Relaxed structures: Cs4Au2AsSb

In Cs4Au2AsSb, one Sb atom in 4 was replaced by Si, Ge or Se. All runs used one cell of 32 atoms, in which the atoms and the lattice relaxed.

Cs4Au2AsSb (Amm2), relaxed in r2SCAN+rVV10:
{"group": "Amm2", "cell": {"a": 6.849, "b": 11.281, "c": 7.873}, "sites": [["As", "2b", 0.5, 0, 0.0746], ["Au", "4c", 0.272, 0, 0.3213], ["Cs", "4d", 0, 0.1647, 0.0015], ["Cs", "4e", 0.5, 0.1729, 0.6728], ["Sb", "2a", 0, 0, 0.562]]}

Si substituting for Sb in Cs4Au2AsSb (Amm2), 1 in 4, spin-polarized, relaxed in r2SCAN:
{"group": "Amm2", "cell": {"a": 11.354, "b": 14.063, "c": 15.746}, "sites": [["As", "4d", 0, 0.2395, 0.4557], ["As", "4e", 0.5, 0.2496, 0.7104], ["Au", "4d", 0, 0.1232, 0.3311], ["Au", "4d", 0, 0.1389, 0.8417], ["Au", "4e", 0.5, 0.1345, 0.0911], ["Au", "4e", 0.5, 0.135, 0.5896], ["Cs", "4c", 0.1625, 0, 0.9986], ["Cs", "4c", 0.1638, 0, 0.5007], ["Cs", "4c", 0.3291, 0, 0.249], ["Cs", "4c", 0.336, 0, 0.7486], ["Cs", "8f", 0.1699, 0.2498, 0.6644], ["Cs", "8f", 0.3282, 0.25, 0.9151], ["Sb", "2a", 0, 0, 0.726], ["Sb", "2b", 0.5, 0, 0.4704], ["Sb", "2b", 0.5, 0, 0.9719], ["Si", "2a", 0, 0, 0.2252]]}

Si substituting for Sb in Cs4Au2AsSb (Amm2), 1 in 4, spin-polarized, relaxed in PBEsol:
{"group": "Amm2", "cell": {"a": 11.169, "b": 13.692, "c": 15.594}, "sites": [["As", "4d", 0, 0.2387, 0.459], ["As", "4e", 0.5, 0.2497, 0.7134], ["Au", "4d", 0, 0.124, 0.331], ["Au", "4d", 0, 0.141, 0.8412], ["Au", "4e", 0.5, 0.1359, 0.0904], ["Au", "4e", 0.5, 0.1365, 0.589], ["Cs", "4c", 0.1626, 0, 0.9987], ["Cs", "4c", 0.1642, 0, 0.5015], ["Cs", "4c", 0.3291, 0, 0.2494], ["Cs", "4c", 0.3359, 0, 0.749], ["Cs", "8f", 0.1702, 0.25, 0.6639], ["Cs", "8f", 0.3276, 0.2498, 0.4144], ["Sb", "2a", 0, 0, 0.7246], ["Sb", "2b", 0.5, 0, 0.4684], ["Sb", "2b", 0.5, 0, 0.9697], ["Si", "2a", 0, 0, 0.223]]}

Si substituting for Sb in Cs4Au2AsSb (Amm2), 1 in 4, spin-polarized, relaxed in r2SCAN+rVV10:
{"group": "Amm2", "cell": {"a": 11.202, "b": 13.654, "c": 15.711}, "sites": [["As", "4d", 0, 0.2418, 0.4597], ["As", "4e", 0.5, 0.2495, 0.7132], ["Au", "4d", 0, 0.1256, 0.3321], ["Au", "4d", 0, 0.1396, 0.8403], ["Au", "4e", 0.5, 0.1354, 0.0906], ["Au", "4e", 0.5, 0.1359, 0.5889], ["Cs", "4c", 0.1629, 0, 0.0005], ["Cs", "4c", 0.1648, 0, 0.5019], ["Cs", "4c", 0.3284, 0, 0.2501], ["Cs", "4c", 0.3352, 0, 0.75], ["Cs", "8f", 0.1714, 0.2495, 0.1628], ["Cs", "8f", 0.3266, 0.2497, 0.9135], ["Sb", "2a", 0, 0, 0.7222], ["Sb", "2b", 0.5, 0, 0.4677], ["Sb", "2b", 0.5, 0, 0.9695], ["Si", "2a", 0, 0, 0.225]]}

Si substituting for Sb in Cs4Au2AsSb (Amm2), 1 in 4, spin-polarized, relaxed in HSE06:
{"group": "Amm2", "cell": {"a": 11.393, "b": 14.185, "c": 15.836}, "sites": [["As", "4d", 0, 0.239, 0.4536], ["As", "4e", 0.5, 0.2496, 0.7087], ["Au", "4d", 0, 0.1224, 0.331], ["Au", "4d", 0, 0.1384, 0.842], ["Au", "4e", 0.5, 0.1338, 0.0914], ["Au", "4e", 0.5, 0.1344, 0.5898], ["Cs", "4c", 0.163, 0, 0.9998], ["Cs", "4c", 0.1638, 0, 0.5016], ["Cs", "4c", 0.3287, 0, 0.2507], ["Cs", "4c", 0.3356, 0, 0.7503], ["Cs", "8f", 0.1697, 0.2492, 0.6634], ["Cs", "8f", 0.3286, 0.2498, 0.4141], ["Sb", "2a", 0, 0, 0.7272], ["Sb", "2b", 0.5, 0, 0.4716], ["Sb", "2b", 0.5, 0, 0.9731], ["Si", "2a", 0, 0, 0.225]]}

Ge substituting for Sb in Cs4Au2AsSb (Amm2), 1 in 4, spin-polarized, relaxed in r2SCAN:
{"group": "Amm2", "cell": {"a": 11.354, "b": 14.08, "c": 15.753}, "sites": [["As", "4d", 0, 0.24, 0.4561], ["As", "4e", 0.5, 0.2497, 0.7103], ["Au", "4d", 0, 0.1245, 0.3324], ["Au", "4d", 0, 0.1386, 0.842], ["Au", "4e", 0.5, 0.1344, 0.0913], ["Au", "4e", 0.5, 0.135, 0.5897], ["Cs", "4c", 0.1628, 0, 0.9978], ["Cs", "4c", 0.1637, 0, 0.5006], ["Cs", "4c", 0.3289, 0, 0.2491], ["Cs", "4c", 0.336, 0, 0.7486], ["Cs", "8f", 0.1699, 0.2495, 0.6646], ["Cs", "8f", 0.3283, 0.25, 0.9153], ["Ge", "2a", 0, 0, 0.22], ["Sb", "2a", 0, 0, 0.7261], ["Sb", "2b", 0.5, 0, 0.4706], ["Sb", "2b", 0.5, 0, 0.9721]]}

Ge substituting for Sb in Cs4Au2AsSb (Amm2), 1 in 4, spin-polarized, relaxed in PBEsol:
{"group": "Amm2", "cell": {"a": 11.172, "b": 13.702, "c": 15.606}, "sites": [["As", "4d", 0, 0.2394, 0.4594], ["As", "4e", 0.5, 0.2499, 0.7134], ["Au", "4d", 0, 0.1252, 0.3324], ["Au", "4d", 0, 0.1406, 0.8415], ["Au", "4e", 0.5, 0.1357, 0.0905], ["Au", "4e", 0.5, 0.1366, 0.5892], ["Cs", "4c", 0.1628, 0, 0.9981], ["Cs", "4c", 0.164, 0, 0.5012], ["Cs", "4c", 0.3292, 0, 0.2496], ["Cs", "4c", 0.3359, 0, 0.7489], ["Cs", "8f", 0.1702, 0.2495, 0.6642], ["Cs", "8f", 0.3277, 0.2498, 0.4146], ["Ge", "2a", 0, 0, 0.2179], ["Sb", "2a", 0, 0, 0.7244], ["Sb", "2b", 0.5, 0, 0.4688], ["Sb", "2b", 0.5, 0, 0.9698]]}

Ge substituting for Sb in Cs4Au2AsSb (Amm2), 1 in 4, spin-polarized, relaxed in r2SCAN+rVV10:
{"group": "Amm2", "cell": {"a": 11.201, "b": 13.676, "c": 15.713}, "sites": [["As", "4d", 0, 0.2419, 0.4598], ["As", "4e", 0.5, 0.2496, 0.7132], ["Au", "4d", 0, 0.1264, 0.3332], ["Au", "4d", 0, 0.1393, 0.8406], ["Au", "4e", 0.5, 0.1353, 0.0907], ["Au", "4e", 0.5, 0.1359, 0.5891], ["Cs", "4c", 0.1631, 0, 0.9997], ["Cs", "4c", 0.1647, 0, 0.5019], ["Cs", "4c", 0.328, 0, 0.2505], ["Cs", "4c", 0.3352, 0, 0.75], ["Cs", "8f", 0.1714, 0.2499, 0.163], ["Cs", "8f", 0.3266, 0.2498, 0.9137], ["Ge", "2a", 0, 0, 0.2194], ["Sb", "2a", 0, 0, 0.7224], ["Sb", "2b", 0.5, 0, 0.468], ["Sb", "2b", 0.5, 0, 0.9696]]}

Ge substituting for Sb in Cs4Au2AsSb (Amm2), 1 in 4, spin-polarized, relaxed in HSE06:
{"group": "Amm2", "cell": {"a": 11.396, "b": 14.199, "c": 15.85}, "sites": [["As", "4d", 0, 0.24, 0.4543], ["As", "4e", 0.5, 0.2496, 0.7085], ["Au", "4d", 0, 0.1242, 0.3326], ["Au", "4d", 0, 0.1382, 0.8421], ["Au", "4e", 0.5, 0.1338, 0.0914], ["Au", "4e", 0.5, 0.1344, 0.5899], ["Cs", "4c", 0.1633, 0, 0.9989], ["Cs", "4c", 0.1638, 0, 0.5015], ["Cs", "4c", 0.3289, 0, 0.2507], ["Cs", "4c", 0.3357, 0, 0.7502], ["Cs", "8f", 0.1698, 0.2488, 0.6636], ["Cs", "8f", 0.3286, 0.2498, 0.4142], ["Ge", "2a", 0, 0, 0.2205], ["Sb", "2a", 0, 0, 0.7273], ["Sb", "2b", 0.5, 0, 0.4718], ["Sb", "2b", 0.5, 0, 0.9732]]}

Se substituting for Sb in Cs4Au2AsSb (Amm2), 1 in 4, relaxed in r2SCAN:
{"group": "Amm2", "cell": {"a": 11.323, "b": 13.782, "c": 15.908}, "sites": [["As", "4d", 0, 0.2265, 0.4508], ["As", "4e", 0.5, 0.2497, 0.7129], ["Au", "4d", 0, 0.1061, 0.336], ["Au", "4d", 0, 0.1451, 0.8419], ["Au", "4e", 0.5, 0.1349, 0.0922], ["Au", "4e", 0.5, 0.1355, 0.5907], ["Cs", "4c", 0.1643, 0, 0.9935], ["Cs", "4c", 0.1675, 0, 0.5123], ["Cs", "4c", 0.3249, 0, 0.2514], ["Cs", "4c", 0.3372, 0, 0.7522], ["Cs", "8f", 0.1717, 0.2488, 0.1623], ["Cs", "8f", 0.3299, 0.248, 0.4144], ["Sb", "2a", 0, 0, 0.7304], ["Sb", "2b", 0.5, 0, 0.4706], ["Sb", "2b", 0.5, 0, 0.9724], ["Se", "2a", 0, 0, 0.1962]]}

Se substituting for Sb in Cs4Au2AsSb (Amm2), 1 in 4, relaxed in PBEsol:
{"group": "Amm2", "cell": {"a": 11.137, "b": 13.423, "c": 15.753}, "sites": [["As", "4d", 0, 0.2272, 0.4541], ["As", "4e", 0.5, 0.2493, 0.2157], ["Au", "4d", 0, 0.1097, 0.3348], ["Au", "4d", 0, 0.1456, 0.8409], ["Au", "4e", 0.5, 0.1359, 0.091], ["Au", "4e", 0.5, 0.1373, 0.5903], ["Cs", "4c", 0.165, 0, 0.9951], ["Cs", "4c", 0.1683, 0, 0.5118], ["Cs", "4c", 0.3259, 0, 0.2525], ["Cs", "4c", 0.3368, 0, 0.7528], ["Cs", "8f", 0.1732, 0.25, 0.6617], ["Cs", "8f", 0.3297, 0.2479, 0.4135], ["Sb", "2a", 0, 0, 0.7271], ["Sb", "2b", 0.5, 0, 0.4693], ["Sb", "2b", 0.5, 0, 0.9695], ["Se", "2a", 0, 0, 0.1998]]}

Se substituting for Sb in Cs4Au2AsSb (Amm2), 1 in 4, relaxed in r2SCAN+rVV10:
{"group": "Amm2", "cell": {"a": 11.166, "b": 13.413, "c": 15.833}, "sites": [["As", "4d", 0, 0.2287, 0.455], ["As", "4e", 0.5, 0.2493, 0.2151], ["Au", "4d", 0, 0.1082, 0.3373], ["Au", "4d", 0, 0.146, 0.8404], ["Au", "4e", 0.5, 0.1346, 0.0913], ["Au", "4e", 0.5, 0.1366, 0.5901], ["Cs", "4c", 0.1646, 0, 0.9953], ["Cs", "4c", 0.1691, 0, 0.5138], ["Cs", "4c", 0.324, 0, 0.2532], ["Cs", "4c", 0.3361, 0, 0.7528], ["Cs", "8f", 0.1728, 0.2479, 0.1607], ["Cs", "8f", 0.3282, 0.2483, 0.4128], ["Sb", "2a", 0, 0, 0.727], ["Sb", "2b", 0.5, 0, 0.4683], ["Sb", "2b", 0.5, 0, 0.9688], ["Se", "2a", 0, 0, 0.1974]]}

Se substituting for Sb in Cs4Au2AsSb (Amm2), 1 in 4, relaxed in HSE06:
{"group": "Amm2", "cell": {"a": 11.378, "b": 14.051, "c": 15.931}, "sites": [["As", "4d", 0, 0.2238, 0.4481], ["As", "4e", 0.5, 0.2493, 0.7104], ["Au", "4d", 0, 0.1088, 0.3317], ["Au", "4d", 0, 0.1448, 0.844], ["Au", "4e", 0.5, 0.1343, 0.5907], ["Au", "4e", 0.5, 0.1343, 0.0923], ["Cs", "4c", 0.1658, 0, 0.9967], ["Cs", "4c", 0.1669, 0, 0.5114], ["Cs", "4c", 0.3255, 0, 0.2523], ["Cs", "4c", 0.3371, 0, 0.7538], ["Cs", "8f", 0.1726, 0.2475, 0.6617], ["Cs", "8f", 0.3302, 0.2478, 0.4135], ["Sb", "2a", 0, 0, 0.7347], ["Sb", "2b", 0.5, 0, 0.4717], ["Sb", "2b", 0.5, 0, 0.9739], ["Se", "2a", 0, 0, 0.2002]]}
